Co5Sb4 (I4/m)

Co5Sb4 was built from Fe5Sb4 (I4/m) by replacing Fe by Co.

Method
We optimised the atoms and lattice with plane-wave PBEsol in VASP, keeping the symmetry. We then ran r2SCAN (VASP) on the result. For comparison we relaxed it with the machine-learned potential SevenNet-l3i5.

Computing times, on virtual CPUs of a shared Intel Xeon server
Method | k-points | One run
PBEsol (VASP) | 9×9×9 | not given
r2SCAN (VASP) | 9×9×9 | not given
SevenNet-l3i5 | n/a | under 1 s on 1 CPU
PBEsol+DMFT (w2dynamics) | 10×10×10 | 11 min on 16 CPUs
One run is the wall time to compute the 9-atom cell from scratch, at fixed geometry with those k-points, plus any analysis of its bands, orbitals and charges, which differs between methods. DMFT's k-points and times are for primitive cells, which can have fewer atoms, and one run covers its bands and all the iterations of its loop.

The density of states is a broadened average over interpolated bands, and can be 20% or more from the value at the Fermi level itself. The spins were started parallel, and another order may lie lower.

Properties
Property | PBEsol | SevenNet-l3i5 | r2SCAN
Formation energy (eV/atom) | −0.077 | −0.133 | n/a
Spin moment per atom (μB) | 0.21 | n/a | 0.61
Volume per atom (Å³) | 16.54 | 16.92 | n/a
Bulk modulus (GPa) | n/a | 87 | n/a
Density of states within 0.4 eV of E_F (states/eV per atom) | 1.03 | n/a | 0.75

It has no band gap in PBEsol, and the states at the Fermi level are mainly Co d. Dynamical mean-field theory (PBEsol+DMFT in w2dynamics; U = 7.3 eV and J = 0.88 eV on Co d; a static U of 2 eV on Sb p) describes the paramagnet at 600 K. Such results depend on U and J, and some true Mott insulators stay metals. The paramagnet is a Fermi liquid. It has a mass enhancement of 1.6 and no large unscreened d moment.

Stability
At 0 K, SevenNet-l3i5 finds no imaginary vibration in a supercell of 72 atoms.

Structure
{"space_group": "I4/m (No. 87)", "abc_angstrom": [9.117, 9.117, 3.583], "angles": [90, 90, 90], "sites": [["Co", "2a", 0, 0, 0], ["Co", "8h", 0.3202, 0.4279, 0], ["Sb", "8h", 0.0976, 0.2702, 0]]}